Sc4SbS3 (Pmm2)

This crystal was modelled from Sc4SbSe3 (Pmm2) by replacing Se by S.

How was it computed?
We optimised the atoms and lattice with plane-wave r2SCAN in our DFT code, keeping the symmetry. For comparison we relaxed it with the hybrid HSE06 (our DFT code), PBEsol (our DFT code) and the machine-learned potential MACE-MPA-0.

Computing times, on virtual CPUs of a shared AMD EPYC server
Method | k-points | One run
r2SCAN (our DFT code) | 10×6×6 | 87 s on 1 CPU
PBEsol (our DFT code) | 10×6×6 | 52 s on 1 CPU
r2SCAN-L (VASP) | 10×6×6 | not given
r2SCAN+D3(BJ)-ATM (our DFT code) | 10×6×6 | 63 s on 1 CPU
HSE06 (our DFT code) | 8×5×5 | 80 s on 4 CPUs
HISS (our DFT code) | 8×5×5 | 80 s on 4 CPUs
MACE-MPA-0 | n/a | under 1 s on 1 CPU
One run is the wall time to compute the 8-atom cell from scratch, at fixed geometry with those k-points, plus any analysis of its bands, orbitals and charges, which differs between methods.

The formation energy's elemental references include the S8 molecule. HSE06 tends to make a metal's bands too wide and its moments too large, so a GGA is often nearer to measurement. The density of states is a broadened average over interpolated bands, and can be 20% or more from the value at the Fermi level itself. A review of the runs doubts the density of states from HSE06 (our DFT code) and HISS (our DFT code), as the k-mesh, or the interpolation on it, may be too coarse.

What does the calculation predict?
Formation energy (eV/atom): r2SCAN gives −1.783, HSE06 gives −1.706, PBEsol gives −1.648, MACE-MPA-0 gives −1.527
Volume per atom (Å³): r2SCAN gives 20.10, HSE06 gives 19.91, PBEsol gives 19.34, MACE-MPA-0 gives 20.18
Bulk modulus (GPa): r2SCAN gives 89, PBEsol gives 93, MACE-MPA-0 gives 74
Density of states at E_F (states/eV per atom): r2SCAN gives 0.49, HSE06 gives 0.33, PBEsol gives 0.53
Shear modulus (GPa): r2SCAN gives 57, PBEsol gives 57, MACE-MPA-0 gives 45
Debye temperature from elasticity (K): r2SCAN gives 451, PBEsol gives 448, MACE-MPA-0 gives 404

It has no band gap in r2SCAN, and the states at the Fermi level are mainly Sc d. It has none in HSE06 or HISS either.

What is known of its stability?
At 0 K, PBEsol finds no imaginary vibration at the zone centre.

Where are the atoms?
{"space_group": "Pmm2 (No. 25)", "abc_angstrom": [3.767, 6.477, 6.591], "angles": [90, 90, 90], "sites": [["Sc", "2g", 0, 0.2555, 0.0064], ["Sc", "2h", 0.5, 0.2615, 0.4736], ["S", "1b", 0, 0.5, 0.3209], ["S", "1c", 0.5, 0, 0.1604], ["S", "1d", 0.5, 0.5, 0.8315], ["Sb", "1a", 0, 0, 0.6601]]}